TlCd2BO3BrCl (R3)

This crystal was modelled from RbZn2BO3Br2 (R32) by replacing Zn by Cd, then replacing 50% of the Br by Cl in an ordered pattern, then replacing Rb by Tl.

How was it computed?
HSE06: hybrid DFT (our DFT code), gave the structure
r2SCAN: meta-GGA DFT (our DFT code), relaxed for itself
MACE-MPA-0: machine-learned potential, relaxed for itself

Computing times, on virtual CPUs of a shared AMD EPYC server
Method | k-points | One run
HSE06 (our DFT code) | 4×4×4 | 87 s on 2 CPUs
r2SCAN (our DFT code) | 6×6×6 | 87 s on 1 CPU
rSCAN (VASP) | 6×6×6 | not given
TASK (GPAW) | 6×6×6 | not given
Hartree-Fock (our DFT code) | 3×3×3 | 1.9 min on 1 CPU
MACE-MPA-0 | n/a | under 1 s on 1 CPU
One run is the wall time to compute the 9-atom cell from scratch, at fixed geometry with those k-points, plus any analysis of its bands, orbitals and charges, which differs between methods. Semilocal runs correct the energies, forces and stresses of HSE06 (our DFT code) and Hartree-Fock (our DFT code) for a coarse k-mesh, and a single run's time leaves them out.

Spin-orbit coupling is left out of the properties listed below, though the crystal holds Tl. The formation energy's elemental references include the Br2 molecule.

Where are the atoms?
The crystal is trigonal (R3). Its primitive cell in POSCAR format:
TlCd2BO3BrCl
1.0
5.2355 0 0
-2.6178 -4.5341 0
0 3.0227 -9.9184
B O Cd Cl Br Tl
1 3 2 1 1 1
Direct
0.4987 0.9974 0.496
0.7618 0.9994 0.4959
0.2376 0.7341 0.4959
0.4965 0.2583 0.4959
0.8011 0.6023 0.4034
0.1972 0.3944 0.5916
0.7182 0.4365 0.1547
0.2842 0.5684 0.8526
0.0047 0.0094 0.014

What does the calculation predict?
Property | Method and value
Band gap (eV) | HSE06 gives 4.21, r2SCAN gives 3.17
Formation energy (eV/atom) | HSE06 gives −1.528, r2SCAN gives −1.594, MACE-MPA-0 gives −1.574
Volume per atom (Å³) | HSE06 gives 26.16, r2SCAN gives 25.62, MACE-MPA-0 gives 26.94
Harmonic-mean electron mass (m_e) | r2SCAN gives 0.755

In HSE06 the gap is indirect. Hartree-Fock typically makes a semiconductor's gap 5.9 eV too wide. Hartree-Fock in our DFT code disagrees on the band gap, giving 10.24 eV.

What is known of its stability?
At 0 K, HSE06 finds no imaginary vibration at the zone centre, though PBEsol in our DFT code finds a vibration that is very soft or unstable.